Relaxed structures: Ta5W4Cu

Films of Ta5W4Cu with (110) faces were cut to different thicknesses. Each has the bulk's composition, and bare surfaces. The in-plane lattice was held at the bulk's, and all atoms relaxed.

The (110) surface of Ta5W4Cu (P4/mmm), 4.5 Å film, relaxed in r2SCAN:
20
Lattice="15.7405 0 0 0 4.5739 0 0 0 15.2746" pbc="T T F"
W 4.707 0 6.545
W 11.033 0 6.545
Ta 0 2.287 6.518
Ta 3.159 2.287 6.545
Ta 12.581 2.287 6.545
W 1.551 0 6.594
Cu 7.87 0 6.568
W 14.189 0 6.594
Ta 6.216 2.287 6.669
Ta 9.524 2.287 6.669
Ta 6.216 0 8.605
Ta 9.524 0 8.605
Ta 3.159 0 8.729
Ta 12.581 0 8.729
W 1.551 2.287 8.68
W 4.707 2.287 8.729
Cu 7.87 2.287 8.707
W 11.033 2.287 8.729
W 14.189 2.287 8.68
Ta 0 0 8.756

The (110) surface of Ta5W4Cu (P4/mmm), 4.5 Å film, relaxed in PBEsol:
20
Lattice="15.6373 0 0 0 4.5492 0 0 0 15.2746" pbc="T T F"
Cu 7.819 0 6.531
Ta 0 2.275 6.524
W 1.551 0 6.611
W 4.697 0 6.553
W 10.94 0 6.553
W 14.087 0 6.611
Ta 3.155 2.275 6.553
Ta 12.482 2.275 6.553
Ta 6.207 2.275 6.672
Ta 9.431 2.275 6.672
Ta 6.207 0 8.602
Ta 9.431 0 8.602
Ta 3.155 0 8.722
Ta 12.482 0 8.722
W 1.551 2.275 8.663
W 4.697 2.275 8.721
Cu 7.819 2.275 8.744
W 10.94 2.275 8.721
W 14.087 2.275 8.663
Ta 0 0 8.751

The (110) surface of Ta5W4Cu (P4/mmm), 4.5 Å film, relaxed in r2SCAN+SOC:
20
Lattice="15.7463 0 0 0 4.5734 0 0 0 15.2746" pbc="T T F"
W 4.709 0 6.548
W 11.037 0 6.548
Ta 0 2.287 6.517
Ta 3.161 2.287 6.544
Ta 12.586 2.287 6.544
W 1.554 0 6.593
Cu 7.873 0 6.575
W 14.193 0 6.593
Ta 6.221 2.287 6.665
Ta 9.525 2.287 6.665
Ta 6.221 0 8.609
Ta 9.525 0 8.609
Ta 3.161 0 8.731
Ta 12.586 0 8.731
W 1.554 2.287 8.682
W 4.709 2.287 8.727
Cu 7.873 2.287 8.7
W 11.037 2.287 8.727
W 14.193 2.287 8.682
Ta 0 0 8.757

The (110) surface of Ta5W4Cu (P4/mmm), 6.8 Å film, relaxed in r2SCAN:
30
Lattice="15.7405 0 0 0 4.5739 0 0 0 17.5492" pbc="T T F"
W 1.551 0 6.521
W 14.189 0 6.521
Ta 0 2.287 6.505
Ta 3.163 2.287 6.529
Ta 12.577 2.287 6.529
W 4.734 0 6.552
Cu 7.87 0 6.622
W 11.006 0 6.552
Ta 6.243 2.287 6.551
Ta 9.497 2.287 6.551
Ta 0 0 8.775
Ta 3.189 0 8.775
Ta 6.327 0 8.775
Ta 9.414 0 8.775
Ta 12.551 0 8.775
W 1.591 2.287 8.775
W 4.811 2.287 8.775
Cu 7.87 2.287 8.775
W 10.93 2.287 8.775
W 14.15 2.287 8.775
Cu 7.87 0 10.927
W 1.551 0 11.029
W 4.734 0 10.997
W 11.006 0 10.997
W 14.189 0 11.029
Ta 0 2.287 11.044
Ta 3.163 2.287 11.02
Ta 6.243 2.287 10.998
Ta 9.497 2.287 10.998
Ta 12.577 2.287 11.02

The (110) surface of Ta5W4Cu (P4/mmm), 6.8 Å film, relaxed in PBEsol:
30
Lattice="15.6373 0 0 0 4.5492 0 0 0 17.5492" pbc="T T F"
W 1.545 0 6.538
W 14.092 0 6.538
Ta 0 2.275 6.518
Ta 3.152 2.275 6.541
Ta 12.486 2.275 6.541
W 4.71 0 6.569
Cu 7.819 0 6.607
W 10.927 0 6.569
Ta 6.217 2.275 6.555
Ta 9.42 2.275 6.555
Ta 0 0 8.775
Ta 3.175 0 8.775
Ta 6.301 0 8.775
Ta 9.336 0 8.775
Ta 12.463 0 8.775
W 1.582 2.275 8.775
W 4.79 2.275 8.775
Cu 7.819 2.275 8.775
W 10.848 2.275 8.775
W 14.055 2.275 8.775
Cu 7.819 0 10.942
W 1.545 0 11.011
W 4.71 0 10.98
W 10.927 0 10.98
W 14.092 0 11.011
Ta 0 2.275 11.032
Ta 3.152 2.275 11.008
Ta 6.217 2.275 10.994
Ta 9.42 2.275 10.994
Ta 12.486 2.275 11.008

The (110) surface of Ta5W4Cu (P4/mmm), 6.8 Å film, relaxed in r2SCAN+SOC:
30
Lattice="15.7463 0 0 0 4.5734 0 0 0 17.5492" pbc="T T F"
W 1.555 0 6.525
W 14.191 0 6.525
Ta 0 2.287 6.511
Ta 3.171 2.287 6.529
Ta 12.576 2.287 6.529
W 4.74 0 6.553
Cu 7.873 0 6.622
W 11.006 0 6.553
Ta 6.254 2.287 6.55
Ta 9.492 2.287 6.55
Ta 0 0 8.775
Ta 3.19 0 8.775
Ta 6.329 0 8.775
Ta 9.417 0 8.775
Ta 12.557 0 8.775
W 1.592 2.287 8.775
W 4.812 2.287 8.775
Cu 7.873 2.287 8.775
W 10.934 2.287 8.775
W 14.154 2.287 8.775
Cu 7.873 0 10.927
W 1.555 0 11.025
W 4.74 0 10.996
W 11.006 0 10.996
W 14.191 0 11.025
Ta 0 2.287 11.039
Ta 3.171 2.287 11.02
Ta 6.254 2.287 10.999
Ta 9.492 2.287 10.999
Ta 12.576 2.287 11.02
